Crystal record: Rb2NaCe3S6 (C2/m)

Rb2NaCe3S6 was derived from RbCeS2 (R-3m) by replacing 33.3% of the Rb by Na in an ordered pattern.

How was it computed?
We optimised the atoms and lattice with plane-wave PBEsol in our DFT code, keeping the symmetry. For comparison we relaxed it with the machine-learned potential PET-OMat-S and r2SCAN (our DFT code).

Computing times, on virtual CPUs of a shared AMD EPYC server
Method | k-points | One run
PBEsol (our DFT code) | 4×4×4 | 99 s on 2 CPUs
r2SCAN (our DFT code) | 4×4×4 | 1.7 min on 4 CPUs
HSE06 (VASP) | 3×3×2 | not given
HSE03 (our DFT code) | 3×3×3 | 5.1 min on 16 CPUs
PET-OMat-S | n/a | under 1 s on 1 CPU
One run is the wall time to compute the 12-atom cell from scratch, at fixed geometry with those k-points, plus any analysis of its bands, orbitals and charges, which differs between methods. Semilocal runs correct the energies, forces and stresses of HSE03 (our DFT code) for a coarse k-mesh, and a single run's time leaves them out.

The formation energy's elemental references include the S8 molecule. Bulk Rb2NaCe3S6 was computed with parallel spins. At its relaxed geometry under PBEsol, the lower of two antiparallel starts ends within 15 meV per magnetic atom, so the true order is left open.

Where are the atoms?
{"space_group": "C2/m (No. 12)", "abc_angstrom": [7.189, 12.448, 7.692], "angles": [90, 108.17, 90], "sites": [["S", "4i", 0.2276, 0, 0.7046], ["S", "8j", 0.2611, 0.163, 0.2946], ["Na", "2a", 0, 0, 0], ["Rb", "4g", 0, 0.3337, 0], ["Ce", "4h", 0, 0.1674, 0.5], ["Ce", "2d", 0, 0.5, 0.5]]}

What does the calculation predict?
Property | PBEsol | PET-OMat-S | r2SCAN
Band gap (eV) | 0.00 | n/a | 0.91
Formation energy (eV/atom) | −1.722 | −1.753 | −2.115
Spin moment per atom (μB) | 0.25 | n/a | 0.25
Volume per atom (Å³) | 27.25 | 28.90 | 28.83

It has no band gap in PBEsol. Local-orbital PBEsol in the program CP2K has no result, as it didn't converge within the allowed steps.

What is known of its stability?
At 0 K, PBEsol finds no imaginary vibration at the zone centre, though SOGGA11 in the program VASP finds it unstable, with imaginary vibration at the zone centre (down to 132i cm⁻¹). Its PBEsol energy of mixing from RbCeS2 and NaCeS2 in the R-3m structure is +25 meV/atom.